Computed properties of Mn2FeCo (Amm2)

Mn2FeCo was modelled from MnCo (Cmcm) by making a 1 + 1 superlattice of Co and Fe (001) planes.

How was it computed?
We optimised the atoms and lattice with plane-wave r2SCAN in VASP, keeping the symmetry. For comparison we relaxed it with PBEsol (VASP) and the machine-learned potential MACE-MPA-0.

Computing times, on virtual CPUs of a shared Intel Xeon server
Method | k-points | One run
r2SCAN (VASP) | 14×9×14 | not given
r2SCAN (GPAW) | 14×9×14 | 48 min on 8 CPUs
PBEsol (VASP) | 14×9×14 | not given
revTPSS (VASP) | 14×9×14 | not given
MACE-MPA-0 | n/a | under 1 s on 1 CPU
One run is the wall time to compute the 8-atom cell from scratch, at fixed geometry with those k-points, plus any analysis of its bands, orbitals and charges, which differs between methods.

The properties listed below are for a state with no moment on Co, Fe or Mn. The formation energy's elemental references include antiferromagnetic fcc Mn. The density of states is a broadened average over interpolated bands, and can be 20% or more from the value at the Fermi level itself. A review of the runs doubts the formation energy from r2SCAN (VASP), as a missing or small moment may come from starting with too little spin, or none.

Where are the atoms?
The crystal is orthorhombic (Amm2). Its primitive cell in POSCAR format:
Mn2FeCo
1.0
-0.3282 2.3997 0
0 0 3.8425
8.8313 -0.0145 0
Mn Fe Co
4 2 2
Direct
0.0399 0.75 0.0799
0.9602 0.25 0.9204
0.7914 0.75 0.5828
0.2078 0.25 0.4155
0.4179 0.75 0.8358
0.6604 0.75 0.3208
0.5822 0.25 0.1645
0.3402 0.25 0.6804

What does the calculation predict?
Property | Method and value
Formation energy (eV/atom) | r2SCAN gives 0.517, PBEsol gives −0.004, MACE-MPA-0 gives 0.038
Volume per atom (Å³) | r2SCAN gives 10.18, PBEsol gives 10.09, MACE-MPA-0 gives 10.73
Density of states within 0.4 eV of E_F (states/eV per atom) | r2SCAN gives 1.25, PBEsol gives 1.30

It has no band gap in r2SCAN, and the states at the Fermi level are mainly Mn d, Fe d and Co d. The force field MEAM disagrees on the volume per atom, giving 11.86 Å³.

What is known of its stability?
At 0 K, MACE-MPA-0 finds a vibration that is very soft or unstable. In r2SCAN it is unstable against its elements.